Relaxed structures: Cd2SSe

Films of Cd2SSe with (11-20) faces were cut to different thicknesses. Each has the bulk's composition, and bare surfaces. The in-plane lattice was held at the bulk's, and all atoms relaxed.

The (11-20) surface of Cd2SSe (P3m1), 10.5 Å film, relaxed in PBEsol (Quantum ESPRESSO):
20
Lattice="6.883 0 0 0 7.3012 0 0 0 21.4313" pbc="T T F"
Se 4.303 6.265 6.221
S 0.852 3.565 6.48
Cd 3.191 4.087 6.943
Cd 6.649 5.687 7.048
Cd 3.464 7.262 8.493
Cd 0.167 2.408 8.592
Se 4.381 2.435 8.562
S 0.913 7.268 8.631
S 0.92 3.615 10.716
Cd 3.466 3.621 10.716
Cd 0.142 6.048 10.716
Se 4.361 6.109 10.716
Cd 0.167 2.408 12.839
S 0.913 7.268 12.8
Se 4.381 2.435 12.869
Cd 3.464 7.262 12.938
Cd 6.649 5.687 14.384
Cd 3.191 4.087 14.489
S 0.852 3.565 14.952
Se 4.303 6.265 15.21
